Relaxed structures: BaTiO3

A uniaxial stress strained BaTiO3 along [001]. Positive strain is tensile. The atoms and the rest of the lattice relaxed, so that the only stress is the imposed one.

BaTiO3 (Pm-3m), +1.5% uniaxial strain along [001], relaxed in PBEsol (GPAW):
{"group": "P4/mmm", "cell": {"a": 3.967, "c": 4.042}, "sites": [["Ba", "1a", 0, 0, 0], ["O", "1c", 0.5, 0.5, 0], ["O", "2e", 0, 0.5, 0.5], ["Ti", "1d", 0.5, 0.5, 0.5]]}

BaTiO3 (Pm-3m), +1.5% uniaxial strain along [001], relaxed in PBE (CP2K):
{"group": "P4/mmm", "cell": {"a": 4.025, "c": 4.101}, "sites": [["Ba", "1a", 0, 0, 0], ["O", "1c", 0.5, 0.5, 0], ["O", "2e", 0, 0.5, 0.5], ["Ti", "1d", 0.5, 0.5, 0.5]]}

BaTiO3 (Pm-3m), +3% uniaxial strain along [001], relaxed in PBEsol (GPAW):
{"group": "P4/mmm", "cell": {"a": 3.953, "c": 4.101}, "sites": [["Ba", "1a", 0, 0, 0], ["O", "1c", 0.5, 0.5, 0], ["O", "2e", 0, 0.5, 0.5], ["Ti", "1d", 0.5, 0.5, 0.5]]}

BaTiO3 (Pm-3m), +3% uniaxial strain along [001], relaxed in PBE (CP2K):
{"group": "P4/mmm", "cell": {"a": 4.01, "c": 4.162}, "sites": [["Ba", "1a", 0, 0, 0], ["O", "1c", 0.5, 0.5, 0], ["O", "2e", 0, 0.5, 0.5], ["Ti", "1d", 0.5, 0.5, 0.5]]}

BaTiO3 (Pm-3m), +4.5% uniaxial strain along [001], relaxed in PBEsol (GPAW):
{"group": "P4/mmm", "cell": {"a": 3.94, "c": 4.161}, "sites": [["Ba", "1a", 0, 0, 0], ["O", "1c", 0.5, 0.5, 0], ["O", "2e", 0, 0.5, 0.5], ["Ti", "1d", 0.5, 0.5, 0.5]]}

BaTiO3 (Pm-3m), +4.5% uniaxial strain along [001], relaxed in PBE+U (VASP):
{"group": "P4/mmm", "cell": {"a": 3.997, "c": 4.221}, "sites": [["Ba", "1a", 0, 0, 0], ["O", "1c", 0.5, 0.5, 0], ["O", "2e", 0, 0.5, 0.5], ["Ti", "1d", 0.5, 0.5, 0.5]]}

BaTiO3 (Pm-3m), +4.5% uniaxial strain along [001], relaxed in PBE (CP2K):
{"group": "P4/mmm", "cell": {"a": 3.996, "c": 4.223}, "sites": [["Ba", "1a", 0, 0, 0], ["O", "1c", 0.5, 0.5, 0], ["O", "2e", 0, 0.5, 0.5], ["Ti", "1d", 0.5, 0.5, 0.5]]}

BaTiO3 (Pm-3m), +4.5% uniaxial strain along [001], other dimensions held, relaxed in PBEsol (GPAW):
{"group": "P4/mmm", "cell": {"a": 3.982, "c": 4.161}, "sites": [["Ba", "1a", 0, 0, 0], ["O", "1c", 0.5, 0.5, 0], ["O", "2e", 0, 0.5, 0.5], ["Ti", "1d", 0.5, 0.5, 0.5]]}

BaTiO3 (Pm-3m), +4.5% uniaxial strain along [001], other dimensions held, relaxed in PBE (CP2K):
{"group": "P4/mmm", "cell": {"a": 4.041, "c": 4.223}, "sites": [["Ba", "1a", 0, 0, 0], ["O", "1c", 0.5, 0.5, 0], ["O", "2e", 0, 0.5, 0.5], ["Ti", "1d", 0.5, 0.5, 0.5]]}
